Trigonal CaCd3Ru2Zn6 from first principles

CaCd3Ru2Zn6 was modelled from Ca2RuZn3 (R-3m) by replacing 75% of the Ca by Cd in an ordered pattern.

r2SCAN: meta-GGA DFT, gave the structure
PBEsol: plane-wave DFT, relaxed for itself
PET-OMAD-S: machine-learned potential, relaxed for itself

Computing times, on virtual CPUs of a shared AMD EPYC server
Method | k-points | One run
r2SCAN | 7×7×7 | 2.8 min on 1 CPU
PBEsol | 7×7×7 | 1.7 min on 1 CPU
PET-OMAD-S | n/a | under 1 s on 1 CPU
One run is the wall time to compute the 12-atom cell from scratch, at fixed geometry with those k-points, plus any analysis of its bands, orbitals and charges, which differs between methods.

The density of states is a broadened average over interpolated bands, and can be 20% or more from the value at the Fermi level itself.

data_CaCd3Ru2Zn6
_symmetry_space_group_name_H-M 'R3m'
_symmetry_Int_Tables_number 160
_cell_length_a 5.206
_cell_length_b 5.206
_cell_length_c 25.497
_cell_angle_alpha 90
_cell_angle_beta 90
_cell_angle_gamma 120
loop_
_atom_site_label
_atom_site_fract_x
_atom_site_fract_y
_atom_site_fract_z
Cd1 0 0 0.1832
Ca1 0 0 0.6863
Cd2 0 0 0.3155
Cd3 0 0 0.8177
Zn1 0.1666 0.3332 0.0833
Zn2 0.5004 0.0008 0.2494
Ru1 0 0 0.9996
Ru2 0 0 0.4994

At 0 K, r2SCAN finds no imaginary vibration at the zone centre. Its r2SCAN energy of mixing from Ca2RuZn3 and Cd2RuZn3 in the R-3m structure is −21 meV/atom.

Property | r2SCAN | PBEsol | PET-OMAD-S
Formation energy (eV/atom) | −0.133 | −0.109 | −0.127
Volume per atom (Å³) | 16.63 | 16.27 | 16.23
Bulk modulus (GPa) | n/a | 104 | 102
Density of states within 0.4 eV of E_F (states/eV per atom) | 0.39 | 0.42 | n/a
Shear modulus (GPa) | n/a | 41 | 37
Debye temperature from elasticity (K) | n/a | 293 | 280

It has no band gap in r2SCAN.